Relaxed structures: InTe

One point defect at a time was put into InTe: Te vacancy; In vacancy. The perfect cell has 32 atoms. Its lattice was held, and the atoms relaxed.

A neutral In vacancy in InTe (P63/mmc), 32-atom cell, spin-polarized, relaxed in PBE+D3(BJ) (VASP):
{"group": "P3m1", "cell": {"a": 8.633, "c": 17.572}, "sites": [["In", "1a", 0, 0, 0.2473], ["In", "1c", "2/3", "1/3", 0.6675], ["In", "1c", "2/3", "1/3", 0.8276], ["In", "3d", 0.0012, 0.5006, 0.167], ["In", "3d", 0.0012, 0.5006, 0.3279], ["In", "3d", 0.1659, 0.3319, 0.6675], ["In", "3d", 0.1659, 0.3319, 0.8274], ["Te", "1a", 0, 0, 0.586], ["Te", "1a", 0, 0, 0.9089], ["Te", "1c", "2/3", "1/3", 0.0889], ["Te", "1c", "2/3", "1/3", 0.406], ["Te", "3d", 0.0009, 0.5005, 0.5874], ["Te", "3d", 0.001, 0.5005, 0.9076], ["Te", "3d", 0.1456, 0.2912, 0.3802], ["Te", "3d", 0.1457, 0.2913, 0.1146]]}
